Crystal record: Hf3Zr3CoBi2 (P-62m)

Hf3Zr3CoBi2 was built from Hf3Zr3FeBi2 (P-62m) by replacing Fe by Co.

Structure relaxed by r2SCAN in the program VASP. Also run on that structure: TPSS (VASP). Relaxed separately: PBEsol (GPAW) and the machine-learned potential SevenNet-l3i5.

Computing times, on virtual CPUs of a shared Intel Xeon server
Method | k-points | One run
r2SCAN (VASP) | 5×5×9 | not given
PBEsol (GPAW) | 5×5×9 | 3.4 min on 4 CPUs
MGGAC (VASP) | 5×5×9 | not given
TPSS (VASP) | 5×5×9 | not given
SevenNet-l3i5 | n/a | 1 s on 1 CPU
PBEsol+DMFT (w2dynamics) | 10×6×6 | not given
One run is the wall time to compute the 9-atom cell from scratch, at fixed geometry with those k-points, plus any analysis of its bands, orbitals and charges, which differs between methods. DMFT's k-points and times are for primitive cells, which can have fewer atoms, and one run covers its bands and all the iterations of its loop.

The properties listed below are for a state with no moment on Co. The density of states is a broadened average over interpolated bands, and can be 20% or more from the value at the Fermi level itself.

data_Hf3Zr3CoBi2
_symmetry_space_group_name_H-M 'P-62m'
_symmetry_Int_Tables_number 189
_cell_length_a 7.843
_cell_length_b 7.843
_cell_length_c 3.647
_cell_angle_alpha 90
_cell_angle_beta 90
_cell_angle_gamma 120
loop_
_atom_site_label
_atom_site_fract_x
_atom_site_fract_y
_atom_site_fract_z
Co1 0 0 0.5
Zr1 0 0.607 0.5
Hf1 0 0.2314 0
Bi1 0.3333 0.6667 0

At 0 K, SevenNet-l3i5 finds no imaginary vibration in a supercell of 18 atoms.

Formation energy (eV/atom): r2SCAN gives −0.390, PBEsol gives −0.419, SevenNet-l3i5 gives −0.363
Volume per atom (Å³): r2SCAN gives 21.59, PBEsol gives 21.07, SevenNet-l3i5 gives 21.99
Bulk modulus (GPa): SevenNet-l3i5 gives 113
Density of states at E_F (states/eV per atom): r2SCAN gives 0.67, PBEsol gives 0.74, TPSS gives 0.76

It has no band gap in r2SCAN, and the states at the Fermi level are mainly Zr d, Hf d and Co d. Dynamical mean-field theory (PBEsol+DMFT in w2dynamics; U = 7.3 eV and J = 0.88 eV on Co d) describes the paramagnet at 600 K. Such results depend on U and J. The paramagnet is a Fermi liquid. It has a mass enhancement of 1.1 and no large unscreened d moment.